Relaxed structures: BiSbTe3

In a sheet of BiSbTe3, one Te atom in 12 (next to 2 Bi and 1 Sb) was replaced by Cl, Se or I. All runs used one cell of 20 atoms, in which the atoms and the in-plane lattice relaxed.

Cl substituting for Te (next to 2 Bi and 1 Sb) in a sheet of BiSbTe3, 1 in 12, relaxed in PBEsol (VASP):
20
Lattice="4.2598 7.5828 0 -8.5197 0 0 0 0 20.4588" pbc="T T F"
Te -1.065 3.05 6.548
Te -3.166 6.923 6.552
Te 1.036 6.923 6.552
Cl -5.325 3.38 6.784
Sb -5.325 0.569 8.145
Sb -1.065 0.604 8.174
Bi -3.168 4.392 8.338
Bi 1.038 4.392 8.338
Te -1.065 5.775 10.098
Te -7.455 1.79 10.191
Te -3.195 1.79 10.191
Te 3.195 5.743 10.254
Bi -5.325 3.187 12.132
Bi -1.065 3.201 12.099
Sb -3.213 6.962 12.31
Sb 1.083 6.962 12.31
Te -1.065 0.621 13.886
Te -5.325 0.652 13.9
Te -3.196 4.456 13.893
Te 1.066 4.456 13.893

Se substituting for Te (next to 2 Bi and 1 Sb) in a sheet of BiSbTe3, 1 in 12, relaxed in PBEsol (VASP):
20
Lattice="4.2698 7.3997 0 -8.5396 0 0 0 0 20.4588" pbc="T T F"
Te -1.067 3.03 6.478
Te -3.199 6.848 6.493
Te 1.065 6.848 6.493
Se -5.337 3.01 6.738
Sb -1.067 0.631 8.146
Sb -5.337 0.687 8.167
Bi -3.225 4.29 8.251
Bi 1.091 4.29 8.251
Te -7.476 1.796 10.2
Te -3.198 1.796 10.2
Te -1.067 5.595 10.213
Te 3.202 5.604 10.248
Bi -5.337 3.09 12.184
Bi -1.067 3.103 12.181
Sb -3.203 6.763 12.27
Sb 1.069 6.763 12.27
Te -5.337 0.553 13.945
Te -1.067 0.559 13.943
Te -3.2 4.371 13.96
Te 1.066 4.371 13.96

I substituting for Te (next to 2 Bi and 1 Sb) in a sheet of BiSbTe3, 1 in 12, relaxed in PBEsol (VASP):
20
Lattice="4.3975 7.4458 0 -8.7949 0 0 0 0 20.4588" pbc="T T F"
I -5.497 3.184 6.451
Te -1.099 3.108 6.582
Te -3.248 6.903 6.584
Te 1.05 6.903 6.584
Sb -1.099 0.636 8.126
Sb -5.497 0.529 8.267
Bi -3.242 4.39 8.376
Bi 1.043 4.39 8.376
Te -7.707 1.8 10.189
Te -3.287 1.8 10.189
Te -1.099 5.636 10.196
Te 3.298 5.652 10.244
Bi -5.497 3.093 12.086
Bi -1.099 3.046 12.188
Sb -3.323 6.829 12.316
Sb 1.125 6.829 12.316
Te -5.497 0.534 13.861
Te -1.099 0.48 13.931
Te -3.287 4.357 13.863
Te 1.088 4.357 13.863
